Relaxed structures: CoNiGeSi

Shear strain was applied to CoNiGeSi between [001] and [010]. The strain is the decrease of the right angle between them, in hundredths of a radian. Indices refer to the conventional cell of the ordered crystal (Pm). Only the atoms relaxed in the strained cells.

CoNiGeSi (Pm), +2.25% shear strain between [001] and [010], relaxed in PBEsol (VASP):
8
Lattice="-0.023 -0.0003 -5.2459 0.0361 3.2041 0 5.8368 0.0656 -0.0013" pbc="T T T"
Co 1.144 1.625 -5.215
Ge 3.348 1.649 -4.302
Si 0.44 0.021 -3.676
Ni 4.011 0.048 -2.64
Ni 1.781 1.62 -2.582
Ge 5.408 1.643 -1.609
Si 2.512 3.226 -0.949
Co 4.756 3.246 -0.015

CoNiGeSi (Pm), +4.5% shear strain between [001] and [010], relaxed in PBEsol (VASP):
8
Lattice="-0.023 -0.0005 -5.2459 0.0721 3.2041 0 5.8368 0.1312 -0.0013" pbc="T T T"
Co 1.163 1.648 -5.216
Ge 3.365 1.696 -4.299
Si 0.44 0.042 -3.678
Ni 4.013 0.096 -2.64
Ni 1.797 1.638 -2.583
Ge 5.426 1.683 -1.608
Si 2.549 3.248 -0.951
Co 4.79 3.288 -0.014

CoNiGeSi (Pm), +6.75% shear strain between [001] and [010], relaxed in PBEsol (VASP):
8
Lattice="-0.023 -0.0008 -5.2459 0.1082 3.2041 0 5.8368 0.1969 -0.0013" pbc="T T T"
Co 1.184 1.672 -5.216
Ge 3.383 1.743 -4.296
Si 0.439 0.064 -3.681
Ni 4.016 0.144 -2.64
Ni 1.812 1.656 -2.583
Ge 5.445 1.723 -1.605
Si 2.586 3.27 -0.954
Co 4.822 3.329 -0.014
